Relaxed structures: GeSiO4

One point defect at a time was put into GeSiO4: O vacancy; Si vacancy; Ge-on-Si antisite. The perfect cell has 30 atoms. Its lattice was held, and the atoms relaxed.

A neutral O vacancy in GeSiO4 (I-4), 30-atom cell, relaxed in PBE (VASP):
29
Lattice="0 0 -7.5028 7.5719 -2.524 -3.7514 -2.524 -7.5719 -3.7514" pbc="T T T"
Si 5.061 -7.58 -13.079
O 3.874 -8.139 -12.099
Ge 2.47 -7.586 -11.207
O 6.962 -3.968 -10.419
O 1.88 -8.965 -10.283
O -1.934 -6.347 -10.172
O 1.894 -3.76 -10.223
O 2.91 -6.273 -10.133
Si 2.472 -4.961 -9.26
O 3.786 -9.462 -8.507
O 6.393 -5.736 -8.47
O -1.293 -4.364 -8.512
O 3.831 -4.398 -8.524
O 1.346 -5.329 -8.152
Ge 5.067 -5.095 -7.495
Ge 0.028 -0.024 -7.513
Ge -0.065 -4.694 -7.254
O 4.414 -6.437 -6.573
O 5.724 -3.79 -6.514
O -0.66 -6.174 -6.43
Si -0.068 -2.715 -5.8
Si -0.04 -7.496 -5.715
Si 5.096 -2.566 -5.621
O 1.356 -2.324 -5.126
O 1.25 -7.018 -4.823
O 3.956 -3.212 -4.636
Ge 2.533 -2.572 -3.835
O 2.946 -1.059 -3.058
O 1.351 -0.617 -0.996

A neutral Si vacancy in GeSiO4 (I-4), 30-atom cell, relaxed in PBE (VASP):
29
Lattice="0 0 -7.5028 7.5719 -2.524 -3.7514 -2.524 -7.5719 -3.7514" pbc="T T T"
Si 5.141 -7.837 -13.241
O 3.903 -7.989 -12.196
Ge 7.396 -2.87 -11.311
Ge 2.508 -7.567 -11.241
O 2.086 -8.963 -10.287
O 2.93 -6.171 -10.287
O -2.106 -6.821 -10.059
O 2.156 -3.582 -9.92
Si 2.778 -4.934 -9.242
O -1.08 -4.69 -8.811
O 4.285 -4.609 -8.671
O 1.725 -5.326 -8.035
Ge 0.144 -4.692 -7.56
Ge 5.382 -5.203 -7.42
O 0.572 -2.976 -7.094
O -0.603 -2.062 -7.095
O 0.267 -8.35 -6.945
O 4.748 -6.784 -6.945
O -0.45 -5.789 -6.308
O 5.383 -3.98 -6.168
Si -0.125 -7.296 -5.738
Si 4.762 -2.628 -5.49
O -1.477 -7.918 -5.06
O 3.254 -2.952 -4.92
O 1.113 -7.145 -4.694
O 5.815 -2.235 -4.284
O -0.473 -3.106 -4.133
O 0.441 -1.932 -4.134
Ge 2.157 -2.359 -3.669

A neutral Ge-on-Si antisite in GeSiO4 (I-4), 30-atom cell, relaxed in PBE (VASP):
{"group": "I-4", "cell": {"a": 11.287, "c": 7.503}, "sites": [["Ge", "2b", 0, 0, 0.5], ["Ge", "2c", 0, 0.5, 0.25], ["Ge", "8g", 0.1008, 0.7959, 0.7535], ["O", "8g", 0.0091, 0.1311, 0.6274], ["O", "8g", 0.0254, 0.6947, 0.8903], ["O", "8g", 0.0774, 0.6047, 0.378], ["O", "8g", 0.0979, 0.1805, 0.1246], ["O", "8g", 0.203, 0.7168, 0.6233], ["Si", "8g", 0.0988, 0.3011, 0.0031]]}
